Relaxed structures: In3GaAs4

Biaxial strain was applied to In3GaAs4 in the (001) plane. Positive strain is tensile. Indices refer to the conventional cell of the ordered crystal (Amm2). On the tetragonal axes of the simpler crystal in which Ga and In aren't told apart, (001) is of the type {110}. The atoms and the rest of the lattice relaxed, so that the only stress is the imposed one.

In3GaAs4 (Amm2), relaxed in PBEsol (our DFT code):
{"group": "Amm2", "cell": {"a": 4.235, "b": 10.458, "c": 10.216}, "sites": [["As", "2b", 0.5, 0, 0.3074], ["As", "2b", 0.5, 0, 0.6785], ["As", "4d", 0, 0.1757, 0.01], ["Ga", "2a", 0, 0, 0.1762], ["In", "2a", 0, 0, 0.8245], ["In", "4e", 0.5, 0.1791, 0.4966]]}

In3GaAs4 (Amm2), relaxed in vdW-DF3-opt1 (Quantum ESPRESSO):
{"group": "Amm2", "cell": {"a": 4.259, "b": 10.496, "c": 10.241}, "sites": [["As", "2b", 0.5, 0, 0.3073], ["As", "2b", 0.5, 0, 0.6786], ["As", "4d", 0, 0.1759, 0.0101], ["Ga", "2a", 0, 0, 0.1766], ["In", "2a", 0, 0, 0.8242], ["In", "4e", 0.5, 0.1795, 0.4966]]}

In3GaAs4 (Amm2), relaxed in r2SCAN50 (our DFT code):
{"group": "Amm2", "cell": {"a": 4.18, "b": 10.333, "c": 10.14}, "sites": [["As", "2b", 0.5, 0, 0.3069], ["As", "2b", 0.5, 0, 0.6796], ["As", "4d", 0, 0.1764, 0.0094], ["Ga", "2a", 0, 0, 0.175], ["In", "2a", 0, 0, 0.8251], ["In", "4e", 0.5, 0.1782, 0.4973]]}

In3GaAs4 (Amm2), +1.5% biaxial strain in the (001) plane, relaxed in PBEsol (our DFT code):
{"group": "Amm2", "cell": {"a": 4.299, "b": 10.614, "c": 10.07}, "sites": [["As", "2b", 0.5, 0, 0.3068], ["As", "2b", 0.5, 0, 0.679], ["As", "4d", 0, 0.1773, 0.0102], ["Ga", "2a", 0, 0, 0.1755], ["In", "2a", 0, 0, 0.8248], ["In", "4e", 0.5, 0.18, 0.4968]]}

In3GaAs4 (Amm2), +1.5% biaxial strain in the (001) plane, relaxed in r2SCAN (our DFT code):
{"group": "Amm2", "cell": {"a": 4.308, "b": 10.638, "c": 10.112}, "sites": [["As", "2b", 0.5, 0, 0.3059], ["As", "2b", 0.5, 0, 0.6798], ["As", "4d", 0, 0.1778, 0.0102], ["Ga", "2a", 0, 0, 0.1747], ["In", "2a", 0, 0, 0.8253], ["In", "4e", 0.5, 0.1794, 0.4969]]}

In3GaAs4 (Amm2), +1.5% biaxial strain in the (001) plane, relaxed in HSE06 (our DFT code):
{"group": "Amm2", "cell": {"a": 4.289, "b": 10.618, "c": 10.176}, "sites": [["As", "2b", 0.5, 0, 0.3071], ["As", "2b", 0.5, 0, 0.6793], ["As", "4d", 0, 0.1769, 0.0096], ["Ga", "2a", 0, 0, 0.1745], ["In", "2a", 0, 0, 0.8253], ["In", "4e", 0.5, 0.1788, 0.4973]]}

In3GaAs4 (Amm2), +1.5% biaxial strain in the (001) plane, relaxed in r2SCAN50 (our DFT code):
{"group": "Amm2", "cell": {"a": 4.244, "b": 10.481, "c": 10.027}, "sites": [["As", "2b", 0.5, 0, 0.3062], ["As", "2b", 0.5, 0, 0.6802], ["As", "4d", 0, 0.1779, 0.0097], ["Ga", "2a", 0, 0, 0.1742], ["In", "2a", 0, 0, 0.8255], ["In", "4e", 0.5, 0.1786, 0.4973]]}

In3GaAs4 (Amm2), +3% biaxial strain in the (001) plane, relaxed in PBEsol (our DFT code):
{"group": "Amm2", "cell": {"a": 4.362, "b": 10.771, "c": 9.929}, "sites": [["As", "2b", 0.5, 0, 0.3059], ["As", "2b", 0.5, 0, 0.6796], ["As", "4d", 0, 0.1788, 0.0104], ["Ga", "2a", 0, 0, 0.1747], ["In", "2a", 0, 0, 0.8253], ["In", "4e", 0.5, 0.1807, 0.4968]]}

In3GaAs4 (Amm2), +3% biaxial strain in the (001) plane, relaxed in r2SCAN (our DFT code):
{"group": "Amm2", "cell": {"a": 4.372, "b": 10.795, "c": 9.98}, "sites": [["As", "2b", 0.5, 0, 0.3051], ["As", "2b", 0.5, 0, 0.6805], ["As", "4d", 0, 0.1791, 0.0104], ["Ga", "2a", 0, 0, 0.174], ["In", "2a", 0, 0, 0.8257], ["In", "4e", 0.5, 0.1801, 0.497]]}

In3GaAs4 (Amm2), +3% biaxial strain in the (001) plane, relaxed in HSE06 (our DFT code):
{"group": "Amm2", "cell": {"a": 4.352, "b": 10.775, "c": 10.052}, "sites": [["As", "2b", 0.5, 0, 0.3065], ["As", "2b", 0.5, 0, 0.6795], ["As", "4d", 0, 0.1783, 0.0099], ["Ga", "2a", 0, 0, 0.1742], ["In", "2a", 0, 0, 0.8256], ["In", "4e", 0.5, 0.1798, 0.4972]]}

In3GaAs4 (Amm2), +3% biaxial strain in the (001) plane, relaxed in r2SCAN50 (our DFT code):
{"group": "Amm2", "cell": {"a": 4.306, "b": 10.636, "c": 9.9}, "sites": [["As", "2b", 0.5, 0, 0.3053], ["As", "2b", 0.5, 0, 0.681], ["As", "4d", 0, 0.1793, 0.0099], ["Ga", "2a", 0, 0, 0.1734], ["In", "2a", 0, 0, 0.8259], ["In", "4e", 0.5, 0.1791, 0.4973]]}

In3GaAs4 (Amm2), +4.5% biaxial strain in the (001) plane, relaxed in PBEsol (our DFT code):
{"group": "Amm2", "cell": {"a": 4.426, "b": 10.928, "c": 9.79}, "sites": [["As", "2b", 0.5, 0, 0.3048], ["As", "2b", 0.5, 0, 0.6804], ["As", "4d", 0, 0.1802, 0.0107], ["Ga", "2a", 0, 0, 0.1739], ["In", "2a", 0, 0, 0.8258], ["In", "4e", 0.5, 0.1811, 0.4968]]}

In3GaAs4 (Amm2), +4.5% biaxial strain in the (001) plane, relaxed in vdW-DF3-opt1 (Quantum ESPRESSO):
{"group": "Amm2", "cell": {"a": 4.45, "b": 10.967, "c": 9.807}, "sites": [["As", "2b", 0.5, 0, 0.3046], ["As", "2b", 0.5, 0, 0.6805], ["As", "4d", 0, 0.1805, 0.0108], ["Ga", "2a", 0, 0, 0.1744], ["In", "2a", 0, 0, 0.8255], ["In", "4e", 0.5, 0.1814, 0.4966]]}

In3GaAs4 (Amm2), +4.5% biaxial strain in the (001) plane, relaxed in r2SCAN (our DFT code):
{"group": "Amm2", "cell": {"a": 4.436, "b": 10.953, "c": 9.851}, "sites": [["As", "2b", 0.5, 0, 0.3041], ["As", "2b", 0.5, 0, 0.6813], ["As", "4d", 0, 0.1804, 0.0106], ["Ga", "2a", 0, 0, 0.1732], ["In", "2a", 0, 0, 0.8261], ["In", "4e", 0.5, 0.1805, 0.497]]}

In3GaAs4 (Amm2), +4.5% biaxial strain in the (001) plane, relaxed in HSE06 (our DFT code):
{"group": "Amm2", "cell": {"a": 4.416, "b": 10.932, "c": 9.926}, "sites": [["As", "2b", 0.5, 0, 0.3059], ["As", "2b", 0.5, 0, 0.6802], ["As", "4d", 0, 0.1794, 0.0099], ["Ga", "2a", 0, 0, 0.1739], ["In", "2a", 0, 0, 0.8257], ["In", "4e", 0.5, 0.1806, 0.4972]]}

In3GaAs4 (Amm2), +4.5% biaxial strain in the (001) plane, relaxed in r2SCAN50 (our DFT code):
{"group": "Amm2", "cell": {"a": 4.369, "b": 10.791, "c": 9.775}, "sites": [["As", "2b", 0.5, 0, 0.3042], ["As", "2b", 0.5, 0, 0.6819], ["As", "4d", 0, 0.1806, 0.0101], ["Ga", "2a", 0, 0, 0.1726], ["In", "2a", 0, 0, 0.8264], ["In", "4e", 0.5, 0.1795, 0.4973]]}

In3GaAs4 (Amm2), +4.5% biaxial strain in the (001) plane, other dimensions held, relaxed in PBEsol (our DFT code):
{"group": "Amm2", "cell": {"a": 4.426, "b": 10.928, "c": 10.216}, "sites": [["As", "2b", 0.5, 0, 0.3077], ["As", "2b", 0.5, 0, 0.679], ["As", "4d", 0, 0.1771, 0.0092], ["Ga", "2a", 0, 0, 0.1744], ["In", "2a", 0, 0, 0.8249], ["In", "4e", 0.5, 0.1801, 0.4978]]}

In3GaAs4 (Amm2), +4.5% biaxial strain in the (001) plane, other dimensions held, relaxed in r2SCAN (our DFT code):
{"group": "Amm2", "cell": {"a": 4.436, "b": 10.953, "c": 10.247}, "sites": [["As", "2b", 0.5, 0, 0.3067], ["As", "2b", 0.5, 0, 0.6799], ["As", "4d", 0, 0.1775, 0.0093], ["Ga", "2a", 0, 0, 0.1736], ["In", "2a", 0, 0, 0.8254], ["In", "4e", 0.5, 0.1796, 0.4979]]}

In3GaAs4 (Amm2), +4.5% biaxial strain in the (001) plane, other dimensions held, relaxed in HSE06 (our DFT code):
{"group": "Amm2", "cell": {"a": 4.416, "b": 10.932, "c": 10.271}, "sites": [["As", "2b", 0.5, 0, 0.3081], ["As", "2b", 0.5, 0, 0.679], ["As", "4d", 0, 0.177, 0.0089], ["Ga", "2a", 0, 0, 0.1742], ["In", "2a", 0, 0, 0.8251], ["In", "4e", 0.5, 0.1798, 0.4979]]}

In3GaAs4 (Amm2), +4.5% biaxial strain in the (001) plane, other dimensions held, relaxed in r2SCAN50 (our DFT code):
{"group": "Amm2", "cell": {"a": 4.369, "b": 10.791, "c": 10.139}, "sites": [["As", "2b", 0.5, 0, 0.3069], ["As", "2b", 0.5, 0, 0.6803], ["As", "4d", 0, 0.1778, 0.0089], ["Ga", "2a", 0, 0, 0.1731], ["In", "2a", 0, 0, 0.8256], ["In", "4e", 0.5, 0.1787, 0.4981]]}
